Relaxed structures: Ba2MgCu2

One point defect at a time was put into Ba2MgCu2: Cu vacancy; Ba vacancy. The perfect cell has 40 atoms. Its lattice was held, and the atoms relaxed.

A neutral Cu vacancy in Ba2MgCu2 (P4/mbm), 40-atom cell, relaxed in r2SCAN (doubtful: the cells may differ in a second way, such as a distortion that only some of them made, so their differences needn't come from the stated change):
{"group": "Imm2", "cell": {"a": 11.638, "b": 18.037, "c": 11.638}, "sites": [["Ba", "4d", 0, 0.1131, 0.68], ["Ba", "4d", 0, 0.1383, 0.3185], ["Ba", "4d", 0, 0.3605, 0.3179], ["Ba", "4d", 0, 0.3889, 0.6824], ["Ba", "8e", 0.1826, 0.123, 0.0019], ["Ba", "8e", 0.183, 0.3736, 0.9998], ["Cu", "2a", 0, 0, 0.1438], ["Cu", "2b", 0, 0.5, 0.122], ["Cu", "2b", 0, 0.5, 0.9104], ["Cu", "4c", 0.104, 0.5, 0.4673], ["Cu", "4c", 0.1042, 0, 0.4714], ["Cu", "4d", 0, 0.2474, 0.8765], ["Cu", "4d", 0, 0.2485, 0.0886], ["Cu", "8e", 0.1042, 0.2505, 0.5313], ["Mg", "4c", 0.216, 0.5, 0.252], ["Mg", "4c", 0.2257, 0, 0.2609], ["Mg", "8e", 0.2242, 0.2498, 0.7427]]}

A neutral Cu vacancy in Ba2MgCu2 (P4/mbm), 40-atom cell, relaxed in PBEsol (doubtful: the cells may differ in a second way, such as a distortion that only some of them made, so their differences needn't come from the stated change):
{"group": "Imm2", "cell": {"a": 11.301, "b": 17.855, "c": 11.301}, "sites": [["Ba", "4d", 0, 0.117, 0.6798], ["Ba", "4d", 0, 0.1338, 0.3224], ["Ba", "4d", 0, 0.364, 0.3202], ["Ba", "4d", 0, 0.3851, 0.6791], ["Ba", "8e", 0.1797, 0.373, 0.9988], ["Ba", "8e", 0.18, 0.1226, 0.0011], ["Cu", "2a", 0, 0, 0.1382], ["Cu", "2b", 0, 0.5, 0.1176], ["Cu", "2b", 0, 0.5, 0.8988], ["Cu", "4c", 0.1083, 0.5, 0.4742], ["Cu", "4c", 0.1096, 0, 0.4853], ["Cu", "4d", 0, 0.2475, 0.8797], ["Cu", "4d", 0, 0.2479, 0.0997], ["Cu", "8e", 0.1091, 0.2506, 0.5223], ["Mg", "4c", 0.2232, 0.5, 0.2458], ["Mg", "4c", 0.2354, 0, 0.2599], ["Mg", "8e", 0.2345, 0.2502, 0.7436]]}

A neutral Ba vacancy in Ba2MgCu2 (P4/mbm), 40-atom cell, relaxed in r2SCAN:
{"group": "Imm2", "cell": {"a": 11.638, "b": 18.037, "c": 11.638}, "sites": [["Ba", "2a", 0, 0, 0.3451], ["Ba", "2b", 0, 0.5, 0.318], ["Ba", "2b", 0, 0.5, 0.6926], ["Ba", "4c", 0.1769, 0, 0.0009], ["Ba", "4c", 0.1835, 0.5, 0.0017], ["Ba", "4d", 0, 0.2589, 0.6835], ["Ba", "4d", 0, 0.265, 0.3171], ["Ba", "8e", 0.1844, 0.2506, 0.0003], ["Cu", "4d", 0, 0.1268, 0.9008], ["Cu", "4d", 0, 0.1274, 0.1166], ["Cu", "4d", 0, 0.3748, 0.8885], ["Cu", "4d", 0, 0.3777, 0.0929], ["Cu", "8e", 0.1035, 0.133, 0.496], ["Cu", "8e", 0.1057, 0.3806, 0.524], ["Mg", "8e", 0.1414, 0.0876, 0.7196], ["Mg", "8e", 0.2376, 0.1214, 0.2502]]}

A neutral Ba vacancy in Ba2MgCu2 (P4/mbm), 40-atom cell, relaxed in PBEsol:
{"group": "Imm2", "cell": {"a": 11.301, "b": 17.855, "c": 11.301}, "sites": [["Ba", "2a", 0, 0, 0.3445], ["Ba", "2b", 0, 0.5, 0.3193], ["Ba", "2b", 0, 0.5, 0.6899], ["Ba", "4c", 0.1754, 0, 0.0036], ["Ba", "4c", 0.1809, 0.5, 0.9988], ["Ba", "4d", 0, 0.2558, 0.6805], ["Ba", "4d", 0, 0.2668, 0.3186], ["Ba", "8e", 0.1822, 0.2501, 0.0007], ["Cu", "4d", 0, 0.1266, 0.9008], ["Cu", "4d", 0, 0.1276, 0.1226], ["Cu", "4d", 0, 0.3737, 0.884], ["Cu", "4d", 0, 0.3781, 0.0955], ["Cu", "8e", 0.1074, 0.1329, 0.4902], ["Cu", "8e", 0.1095, 0.3798, 0.5245], ["Mg", "8e", 0.1546, 0.09, 0.7216], ["Mg", "8e", 0.2394, 0.1235, 0.2523]]}
